V10BC9 (P3m1)

The starting structure is that of SiC (P3m1), with Si replaced by V, and the C on one of its sites replaced by B.

Method
VASP relaxed the atoms and the lattice in PBE, with PBE PAW potentials (B, C, V_pv), a 520 eV cutoff, Gaussian smearing of 0.1 eV and 9×9×1 k-points along the computed cell's own vectors. The spins are collinear and spin–orbit coupling is left out, so no moment has an orbital part. An atom's moment is the part within a sphere round it, so the atoms' moments needn't add up to the cell's.

Computing times, on virtual CPUs of a shared Intel Xeon server
Method | k-points | Work | Runs | Total CPU time
PBE (VASP) | 9×9×1 | 1 cell of 20 atoms, relaxed | 6 | 87 min
A total includes any relaxation, mostly from another method's geometry, and further runs for band edges, spin states, other properties or references, whose cells and meshes can differ.

A machine-learned potential finds that the relaxed structure, once disturbed, distorts and gains about 459 meV per atom or more. The atoms moved far, or the cell changed much in shape, as it relaxed. So its bonds may not be those of the starting structure. The PBE formation energy is against the pure elements, each relaxed by the same method, and has no fitted corrections. In a test on known compounds, such values lay typically 0.05 eV per atom from measured enthalpies, and over 0.18 in one case of ten.

Results
Net spin moment of the 20-atom cell: PBE gives 0.00 μB
Formation energy: PBE gives 0.053 eV/atom
Volume: PBE gives 10.42 Å³ per atom

In PBE the state given has no atom with a moment of 0.1 μB or more, and no gap or one of under 0.1 eV. Its spins started with sizes of 2.5 μB on V. The crystal was first relaxed from a start with parallel spins, and two other patterns of signs were then tried at that geometry. Both ended with much the same moments as the first. An order that wasn't tried may lie lower. The relaxation kept the symmetry of the atoms and their starting spins. Any distortions of under 0.02 Å were then averaged out.

As the formation energy is positive, the crystal is unstable against its elements in this method.

Structure
The crystal is trigonal, P3m1 (No. 156), with a = 3.436 Å, c = 20.376 Å. These and the sites are of the conventional cell, and the computed one has 20 atoms.

Element | Site | Position | Spin moment in PBE (μB)
B | 1a | 0, 0, 0.4872 | 0.00
C | 1b | 1/3, 2/3, 0.7946 | 0.00
C | 1b | 1/3, 2/3, 0.0902 | 0.00
C | 1a | 0, 0, 0.6896 | 0.00
C | 1a | 0, 0, 0.2835 | 0.00
C | 1c | 2/3, 1/3, 0.1933 | 0.00
C | 1c | 2/3, 1/3, 0.5877 | 0.00
C | 1c | 2/3, 1/3, 0.9872 | 0.00
C | 1b | 1/3, 2/3, 0.3886 | 0.00
C | 1a | 0, 0, 0.8972 | 0.00
V | 1a | 0, 0, 0.1830 | 0.00
V | 1a | 0, 0, 0.3793 | 0.00
V | 1b | 1/3, 2/3, 0.2826 | 0.00
V | 1a | 0, 0, 0.5866 | 0.00
V | 1b | 1/3, 2/3, 0.9857 | 0.00
V | 1b | 1/3, 2/3, 0.6918 | 0.00
V | 1c | 2/3, 1/3, 0.8868 | 0.00
V | 1a | 0, 0, 0.7871 | 0.00
V | 1c | 2/3, 1/3, 0.0830 | 0.00
V | 1c | 2/3, 1/3, 0.4851 | 0.00